Triclinic Be2Ge2PSbAs2 from first principles

Be2Ge2PSbAs2 was built from Be2Ge2PAs3 (C2) by replacing 33.3% of the As by Sb in an ordered pattern, then rearranging the Be and Ge atoms into a pattern of space group P1.

How was it computed?
Structure relaxed by r2SCAN in the program VASP. Also run on that structure: the hybrid HSE06 (VASP).

Computing times, on virtual CPUs of a shared Intel Xeon server
Method | k-points | One run
r2SCAN (VASP) | 4×4×4 | not given
r2SCAN (GPAW) | 4×4×4 | 19 min on 8 CPUs
TASK (GPAW) | 4×4×4 | 5.7 min on 4 CPUs
HSE06 (VASP) | 2×2×2 | not given
N12-SX (VASP) | 2×2×2 | not given
One run is the wall time to compute the 16-atom cell from scratch, at fixed geometry with those k-points, plus any analysis of its bands, orbitals and charges, which differs between methods.

Spin-orbit coupling is left out of the properties listed below, though the crystal holds Sb. The formation energy's elemental references include orthorhombic P.

Where are the atoms?
The crystal is triclinic (P1). Its primitive cell in extended XYZ format, in Å:
16
Lattice="-6.1015 -2.7491 0.0428 -3.6534 2.7417 -4.881 2.4371 -5.4812 -4.9185" pbc="T T T"
Ge -1.691 -2.773 -5.539
Ge -4.287 -2.604 -0.718
Ge -6.701 -2.868 -7.92
Ge -0.569 -2.801 -1.935
Be -5.523 -2.67 -4.066
Be 0.494 -5.388 -4.277
Be -3.102 -0.188 -2.842
Be -4.249 -5.725 -6.843
P -4.909 -1.317 -2.527
P -2.443 -1.502 -7.421
Sb -3.703 1.326 -4.676
Sb -3.855 -4.14 -5.028
As -4.713 -4.179 -8.49
As -1.242 -1.232 -3.673
As 0.131 -4.246 -6.166
As -6.078 -1.468 -5.978

What does the calculation predict?
Band gap (eV): r2SCAN gives 0.08, HSE06 gives 0.44
Formation energy (eV/atom): r2SCAN gives −0.154
Volume per atom (Å³): r2SCAN gives 20.51

The r2SCAN gap is so narrow that the bands may be crossed or inverted.

What is known of its stability?
At 0 K, the machine-learned potential MACE-MPA-0 finds no imaginary vibration in a supercell of 64 atoms. In r2SCAN another ordering, of space group C2, lies 28 meV/atom lower.